Relaxed structures: Al2SeS

Biaxial strain was applied to a sheet of Al2SeS in its plane. Positive strain is tensile. Only the atoms relaxed in the strained cells.

A sheet of Al2SeS, +1% biaxial strain in its plane, relaxed in PBEsol (Quantum ESPRESSO):
4
Lattice="3.6643 0 0 -1.8321 3.1734 0 0 0 17.842" pbc="T T F"
Se 0 2.116 6.52
Al 0 0 7.722
Al 0 0 10.298
S 0 2.116 11.314

A sheet of Al2SeS, +2% biaxial strain in its plane, relaxed in PBEsol (Quantum ESPRESSO):
4
Lattice="3.7005 0 0 -1.8503 3.2048 0 0 0 17.842" pbc="T T F"
Se 0 2.137 6.538
Al 0 0 7.723
Al 0 0 10.298
S 0 2.137 11.295

A sheet of Al2SeS, +3% biaxial strain in its plane, relaxed in PBEsol (Quantum ESPRESSO):
4
Lattice="3.7368 0 0 -1.8684 3.2362 0 0 0 17.842" pbc="T T F"
Se 0 2.157 6.557
Al 0 0 7.724
Al 0 0 10.297
S 0 2.157 11.277
